Relaxed structures: TeO3

Biaxial strain was applied to TeO3 in the (10-10) plane. Positive strain is tensile. The atoms and the rest of the lattice relaxed, so that the only stress is the imposed one.

TeO3 (R-3c), relaxed in rMS-RPBEl (VASP):
{"group": "R-3c", "cell": {"a": 5.054, "c": 13.208}, "sites": [["O", "18e", 0, 0.368, 0.25], ["Te", "6b", 0, 0, 0]]}

TeO3 (R-3c), -1.6% biaxial strain in the (10-10) plane, relaxed in r2SCAN (our DFT code):
{"group": "C2/c", "cell": {"a": 8.647, "b": 4.865, "c": 5.196, "beta": 124.35}, "sites": [["O", "4e", 0, 0.391, 0.25], ["O", "8f", 0.1802, 0.0706, 0.7475], ["Te", "4d", 0.25, 0.25, 0.5]]}

TeO3 (R-3c), -1.6% biaxial strain in the (10-10) plane, relaxed in PBEsol (our DFT code):
{"group": "C2/c", "cell": {"a": 8.687, "b": 4.886, "c": 5.218, "beta": 124.39}, "sites": [["O", "4e", 0, 0.396, 0.25], ["O", "8f", 0.1778, 0.0732, 0.7473], ["Te", "4d", 0.25, 0.25, 0.5]]}

TeO3 (R-3c), -1.6% biaxial strain in the (10-10) plane, relaxed in LDA (VASP):
{"group": "C2/c", "cell": {"a": 8.585, "b": 4.824, "c": 5.187, "beta": 124.19}, "sites": [["O", "4e", 0, 0.4001, 0.25], ["O", "8f", 0.1758, 0.0755, 0.7473], ["Te", "4d", 0.25, 0.25, 0.5]]}

TeO3 (R-3c), -1.6% biaxial strain in the (10-10) plane, relaxed in rMS-RPBEl (VASP):
{"group": "C2/c", "cell": {"a": 8.83, "b": 4.974, "c": 5.265, "beta": 124.63}, "sites": [["O", "4e", 0, 0.3875, 0.25], ["O", "8f", 0.1819, 0.0688, 0.7475], ["Te", "4d", 0.25, 0.25, 0.5]]}

TeO3 (R-3c), -0.8% biaxial strain in the (10-10) plane, relaxed in r2SCAN (our DFT code):
{"group": "C2/c", "cell": {"a": 8.604, "b": 4.905, "c": 5.203, "beta": 123.77}, "sites": [["O", "4e", 0, 0.3883, 0.25], ["O", "8f", 0.1812, 0.0692, 0.7488], ["Te", "4d", 0.25, 0.25, 0.5]]}

TeO3 (R-3c), -0.8% biaxial strain in the (10-10) plane, relaxed in PBEsol (our DFT code):
{"group": "C2/c", "cell": {"a": 8.641, "b": 4.926, "c": 5.224, "beta": 123.79}, "sites": [["O", "4e", 0, 0.3934, 0.25], ["O", "8f", 0.1787, 0.0718, 0.7488], ["Te", "4d", 0.25, 0.25, 0.5]]}

TeO3 (R-3c), -0.8% biaxial strain in the (10-10) plane, relaxed in LDA (VASP):
{"group": "C2/c", "cell": {"a": 8.536, "b": 4.863, "c": 5.192, "beta": 123.58}, "sites": [["O", "4e", 0, 0.3974, 0.25], ["O", "8f", 0.1767, 0.0739, 0.7487], ["Te", "4d", 0.25, 0.25, 0.5]]}

TeO3 (R-3c), -0.8% biaxial strain in the (10-10) plane, relaxed in rMS-RPBEl (VASP):
{"group": "C2/c", "cell": {"a": 8.791, "b": 5.014, "c": 5.273, "beta": 124.07}, "sites": [["O", "4e", 0, 0.3847, 0.25], ["O", "8f", 0.183, 0.0674, 0.7488], ["Te", "4d", 0.25, 0.25, 0.5]]}

TeO3 (R-3c), +0.8% biaxial strain in the (10-10) plane, relaxed in r2SCAN (our DFT code):
{"group": "C2/c", "cell": {"a": 8.528, "b": 4.984, "c": 5.221, "beta": 122.68}, "sites": [["O", "4e", 0, 0.1171, 0.25], ["O", "8f", 0.1832, 0.4336, 0.751], ["Te", "4d", 0.25, 0.25, 0.5]]}

TeO3 (R-3c), +0.8% biaxial strain in the (10-10) plane, relaxed in PBEsol (our DFT code):
{"group": "C2/c", "cell": {"a": 8.562, "b": 5.005, "c": 5.241, "beta": 122.68}, "sites": [["O", "4e", 0, 0.1119, 0.25], ["O", "8f", 0.1806, 0.4311, 0.7511], ["Te", "4d", 0.25, 0.25, 0.5]]}

TeO3 (R-3c), +0.8% biaxial strain in the (10-10) plane, relaxed in LDA (VASP):
{"group": "C2/c", "cell": {"a": 8.449, "b": 4.941, "c": 5.206, "beta": 122.41}, "sites": [["O", "4e", 0, 0.1077, 0.25], ["O", "8f", 0.1785, 0.4291, 0.7511], ["Te", "4d", 0.25, 0.25, 0.5]]}

TeO3 (R-3c), +0.8% biaxial strain in the (10-10) plane, relaxed in rMS-RPBEl (VASP):
{"group": "C2/c", "cell": {"a": 8.721, "b": 5.095, "c": 5.293, "beta": 123.01}, "sites": [["O", "4e", 0, 0.1207, 0.25], ["O", "8f", 0.185, 0.4354, 0.751], ["Te", "4d", 0.25, 0.25, 0.5]]}

TeO3 (R-3c), +1.6% biaxial strain in the (10-10) plane, relaxed in r2SCAN (our DFT code):
{"group": "C2/c", "cell": {"a": 8.495, "b": 5.024, "c": 5.232, "beta": 122.16}, "sites": [["O", "4e", 0, 0.1196, 0.25], ["O", "8f", 0.1841, 0.4351, 0.7518], ["Te", "4d", 0.25, 0.25, 0.5]]}

TeO3 (R-3c), +1.6% biaxial strain in the (10-10) plane, relaxed in PBEsol (our DFT code):
{"group": "C2/c", "cell": {"a": 8.527, "b": 5.045, "c": 5.251, "beta": 122.14}, "sites": [["O", "4e", 0, 0.1144, 0.25], ["O", "8f", 0.1815, 0.4325, 0.752], ["Te", "4d", 0.25, 0.25, 0.5]]}

TeO3 (R-3c), +1.6% biaxial strain in the (10-10) plane, relaxed in LDA (VASP):
{"group": "C2/c", "cell": {"a": 8.411, "b": 4.981, "c": 5.216, "beta": 121.86}, "sites": [["O", "4e", 0, 0.1103, 0.25], ["O", "8f", 0.1793, 0.4307, 0.7521], ["Te", "4d", 0.25, 0.25, 0.5]]}

TeO3 (R-3c), +1.6% biaxial strain in the (10-10) plane, relaxed in rMS-RPBEl (VASP):
{"group": "C2/c", "cell": {"a": 8.69, "b": 5.135, "c": 5.304, "beta": 122.51}, "sites": [["O", "4e", 0, 0.1233, 0.25], ["O", "8f", 0.186, 0.4368, 0.7518], ["Te", "4d", 0.25, 0.25, 0.5]]}

TeO3 (R-3c), +1.6% biaxial strain in the (10-10) plane, other dimensions held, relaxed in r2SCAN (our DFT code):
{"group": "C2/c", "cell": {"a": 8.564, "b": 5.024, "c": 5.27, "beta": 122.8}, "sites": [["O", "4e", 0, 0.1201, 0.25], ["O", "8f", 0.185, 0.4366, 0.7499], ["Te", "4d", 0.25, 0.25, 0.5]]}

TeO3 (R-3c), +1.6% biaxial strain in the (10-10) plane, other dimensions held, relaxed in PBEsol (our DFT code):
{"group": "C2/c", "cell": {"a": 8.6, "b": 5.045, "c": 5.29, "beta": 122.81}, "sites": [["O", "4e", 0, 0.1149, 0.25], ["O", "8f", 0.1824, 0.434, 0.75], ["Te", "4d", 0.25, 0.25, 0.5]]}

TeO3 (R-3c), +1.6% biaxial strain in the (10-10) plane, other dimensions held, relaxed in LDA (VASP):
{"group": "C2/c", "cell": {"a": 8.491, "b": 4.981, "c": 5.257, "beta": 122.57}, "sites": [["O", "4e", 0, 0.1109, 0.25], ["O", "8f", 0.1804, 0.4322, 0.7499], ["Te", "4d", 0.25, 0.25, 0.5]]}

TeO3 (R-3c), +1.6% biaxial strain in the (10-10) plane, other dimensions held, relaxed in rMS-RPBEl (VASP):
{"group": "C2/c", "cell": {"a": 8.754, "b": 5.135, "c": 5.341, "beta": 123.12}, "sites": [["O", "4e", 0, 0.1237, 0.25], ["O", "8f", 0.1868, 0.4383, 0.7499], ["Te", "4d", 0.25, 0.25, 0.5]]}
